Monoclinic CoSn2Si2 from first principles

CoSn2Si2 was derived from CoAl2Si2 (C2/m) by replacing Al by Sn.

Structure relaxed by r2SCAN in the program VASP. Also run on that structure: the hybrid HSE06 (VASP). Relaxed separately: PBEsol (GPAW) and the machine-learned potential MACE-MPA-0.

Computing times, on virtual CPUs of a shared Intel Xeon server
Method | k-points | One run
r2SCAN (VASP) | 10×10×4 | not given
r2SCAN (GPAW) | 10×10×4 | 13 min on 8 CPUs
PBEsol (GPAW) | 10×10×4 | 4.9 min on 8 CPUs
TM (VASP) | 10×10×4 | not given
r2SCAN+rVV10 (VASP) | 10×10×4 | not given
HSE06 (VASP) | 10×10×4 | not given
MACE-MPA-0 | n/a | under 1 s on 1 CPU
One run is the wall time to compute the 10-atom cell from scratch, at fixed geometry with those k-points, plus any analysis of its bands, orbitals and charges, which differs between methods. HSE06 (VASP) takes its exact exchange from every second k-point along each axis.

The cell's proportions changed by 42% as it relaxed. The properties listed below are for a state with no moment on Co. HSE06 tends to make a metal's bands too wide and its moments too large, so a GGA is often nearer to measurement. The density of states is a broadened average over interpolated bands, and can be 20% or more from the value at the Fermi level itself.

The crystal is monoclinic (C2/m). Its primitive cell in fractional coordinates:
a, b, c = 6.027, 6.027, 9.704 Å; α, β, γ = 112.6°, 112.6°, 35.09°
Sn 0.1015 0.1015 0.6576
Sn 0.8985 0.8985 0.3424
Sn 0.466 0.466 0.8413
Sn 0.534 0.534 0.1587
Si 0.2706 0.2706 0.0907
Si 0.7294 0.7294 0.9093
Si 0.3207 0.3207 0.5576
Si 0.6793 0.6793 0.4424
Co 0.2195 0.2195 0.302
Co 0.7805 0.7805 0.698

At 0 K, MACE-MPA-0 finds almost no stiffness against one strain. In r2SCAN it is unstable against its elements.

Formation energy (eV/atom): r2SCAN gives 0.197, PBEsol gives −0.006, MACE-MPA-0 gives 0.050
Volume per atom (Å³): r2SCAN gives 18.54, PBEsol gives 17.89, MACE-MPA-0 gives 18.34
Density of states at E_F (states/eV per atom): r2SCAN gives 0.44, HSE06 gives 0.34, PBEsol gives 0.47

It has no band gap in r2SCAN. It has none in HSE06 either.